Relaxed structures: CdHg2S3

In CdHg2S3, every Cd atom was replaced by Mg, Zn or Pb. Each began in the structure of CdHg2S3, and the atoms and the lattice relaxed within its symmetry.

CdHg2S3 (Cc), relaxed in PBE0:
{"group": "Cc", "cell": {"a": 7.233, "b": 12.526, "c": 7.238, "beta": 109.51}, "sites": [["Cd", "4a", 0.0007, 0.4166, 0.0011], ["Hg", "4a", 0.0004, 0.2505, 0.5002], ["Hg", "4a", 0.4998, 0.4169, 0.5004], ["S", "4a", 0.1241, 0.4178, 0.3742], ["S", "4a", 0.1245, 0.2507, 0.8759], ["S", "4a", 0.1269, 0.0836, 0.3761]]}

MgHg2S3 (Cc), relaxed in PBE0:
{"group": "Cc", "cell": {"a": 7.134, "b": 12.351, "c": 7.156, "beta": 109.62}, "sites": [["Hg", "4a", 0.0009, 0.2537, 0.4996], ["Hg", "4a", 0.4993, 0.4173, 0.5001], ["Mg", "4a", 0.0014, 0.4175, 0.0023], ["S", "4a", 0.1182, 0.4237, 0.3665], ["S", "4a", 0.1206, 0.2555, 0.8793], ["S", "4a", 0.136, 0.085, 0.3801]]}

ZnHg2S3 (Cc), relaxed in PBE0:
{"group": "Cc", "cell": {"a": 7.025, "b": 12.221, "c": 7.011, "beta": 109.17}, "sites": [["Hg", "4a", 0.0019, 0.0841, 0.0007], ["Hg", "4a", 0.4976, 0.2442, 0.9997], ["S", "4a", 0.3549, 0.4149, 0.1147], ["S", "4a", 0.3814, 0.238, 0.6146], ["S", "4a", 0.387, 0.072, 0.1421], ["Zn", "4a", 0.0008, 0.4202, 0.0004]]}

ZnHg2S3 (Cc), relaxed in HSE06:
{"group": "Cc", "cell": {"a": 7.03, "b": 12.23, "c": 7.017, "beta": 109.17}, "sites": [["Hg", "4a", 0.0018, 0.0841, 0.0006], ["Hg", "4a", 0.4976, 0.2443, 0.9997], ["S", "4a", 0.355, 0.415, 0.1148], ["S", "4a", 0.3814, 0.2381, 0.6147], ["S", "4a", 0.3869, 0.0721, 0.142], ["Zn", "4a", 0.0008, 0.4202, 0.0004]]}

PbHg2S3 (Cc), relaxed in PBE0 (doubtful: it relaxed to a cell whose proportions differ from the given one's by over 8%):
{"group": "Cc", "cell": {"a": 7.309, "b": 13.871, "c": 7.115, "beta": 109.65}, "sites": [["Hg", "4a", 0.0082, 0.0801, 0.9966], ["Hg", "4a", 0.4908, 0.2587, 0.9933], ["Pb", "4a", 0.4929, 0.0911, 0.5296], ["S", "4a", 0.3604, 0.2735, 0.614], ["S", "4a", 0.3751, 0.1059, 0.1248], ["S", "4a", 0.3961, 0.42, 0.1138]]}

PbHg2S3 (Cc), relaxed in HSE06 (doubtful: it relaxed to a cell whose proportions differ from the given one's by over 8%):
{"group": "Cc", "cell": {"a": 7.343, "b": 13.822, "c": 7.139, "beta": 109.8}, "sites": [["Hg", "4a", 0.008, 0.0803, 0.9965], ["Hg", "4a", 0.491, 0.2584, 0.9931], ["Pb", "4a", 0.4941, 0.0909, 0.5289], ["S", "4a", 0.3597, 0.2733, 0.6145], ["S", "4a", 0.3741, 0.1055, 0.1245], ["S", "4a", 0.3967, 0.4199, 0.1146]]}

PbHg2S3 (Cc), held on the lattice of CdHg2S3, relaxed in PBE0 (doubtful: a control may not isolate what it is meant to, or may not be quite as described):
{"group": "Cc", "cell": {"a": 7.234, "b": 12.527, "c": 7.237, "beta": 109.53}, "sites": [["Hg", "4a", 0.022, 0.0187, 0.5467], ["Hg", "4a", 0.0748, 0.3427, 0.5744], ["Pb", "4a", 0.487, 0.1606, 0.5405], ["S", "4a", 0.0693, 0.2015, 0.7805], ["S", "4a", 0.0981, 0.1195, 0.2952], ["S", "4a", 0.1252, 0.4873, 0.3906]]}

PbHg2S3 (Cc), held on the lattice of CdHg2S3, relaxed in HSE06 (doubtful: a control may not isolate what it is meant to, or may not be quite as described):
{"group": "Cc", "cell": {"a": 7.239, "b": 12.536, "c": 7.243, "beta": 109.52}, "sites": [["Hg", "4a", 0.0224, 0.0187, 0.5471], ["Hg", "4a", 0.075, 0.3428, 0.5744], ["Pb", "4a", 0.4874, 0.1604, 0.5405], ["S", "4a", 0.0679, 0.2016, 0.7798], ["S", "4a", 0.0983, 0.1194, 0.2956], ["S", "4a", 0.1254, 0.4872, 0.3904]]}
